Relaxed structures: PbS

Films of PbS with (10-10) faces were cut to different thicknesses. Each has the bulk's composition, and bare surfaces. The in-plane lattice was held at the bulk's, and all atoms relaxed.

PbS (P63mc), relaxed in PBE (GPAW):
{"group": "P6_3mc", "cell": {"a": 4.141, "c": 7.604}, "sites": [["Pb", "2a", 0, 0, 0.0122], ["S", "2b", "1/3", "2/3", 0.8086]]}

The (10-10) surface of PbS (P63mc), 3.6 Å film, relaxed in PBE (GPAW):
4
Lattice="7.5927 0 0 0 4.1402 0 0 0 15.3691" pbc="T T F"
Pb 4.131 2.07 6.961
S 2.101 0 7.713
S 5.898 0 7.656
Pb 0.334 2.07 8.408

The (10-10) surface of PbS (P63mc), 7.1 Å film, relaxed in PBE (GPAW):
8
Lattice="7.5927 0 0 0 4.1402 0 0 0 18.9227" pbc="T T F"
S 5.928 0 6.566
Pb 7.573 2.07 7.358
Pb 4.126 2.07 7.899
S 2.43 0 9.165
S 6.226 2.07 9.758
Pb 0.33 0 11.024
Pb 3.776 0 11.565
S 2.132 2.07 12.356

The (10-10) surface of PbS (P63mc), 10.7 Å film, relaxed in PBE (GPAW):
12
Lattice="7.5927 0 0 0 4.1402 0 0 0 22.4763" pbc="T T F"
S 6.055 0 6.646
Pb 0.019 2.07 7.505
Pb 4.053 2.07 7.783
S 2.484 0 8.997
S 6.039 2.07 9.898
Pb 0.046 0 11.092
Pb 3.842 0 11.384
S 2.243 2.07 12.578
S 6.28 0 13.48
Pb 0.257 2.07 14.693
Pb 3.816 2.07 14.971
S 2.258 0 15.83

The (10-10) surface of PbS (P63mc), 14.2 Å film, relaxed in PBE (GPAW):
16
Lattice="7.5927 0 0 0 4.1402 0 0 0 26.0299" pbc="T T F"
S 5.971 0 6.616
Pb 0.01 2.07 7.4
Pb 4.057 2.07 7.785
S 2.377 0 8.961
S 6.167 2.07 9.817
Pb 0.15 0 11.061
Pb 3.873 0 11.308
S 2.323 2.07 12.43
S 6.119 0 13.599
Pb 0.077 2.07 14.722
Pb 3.946 2.07 14.969
S 2.371 0 16.213
S 6.174 2.07 17.069
Pb 0.261 0 18.245
Pb 3.806 0 18.629
S 2.174 2.07 19.414
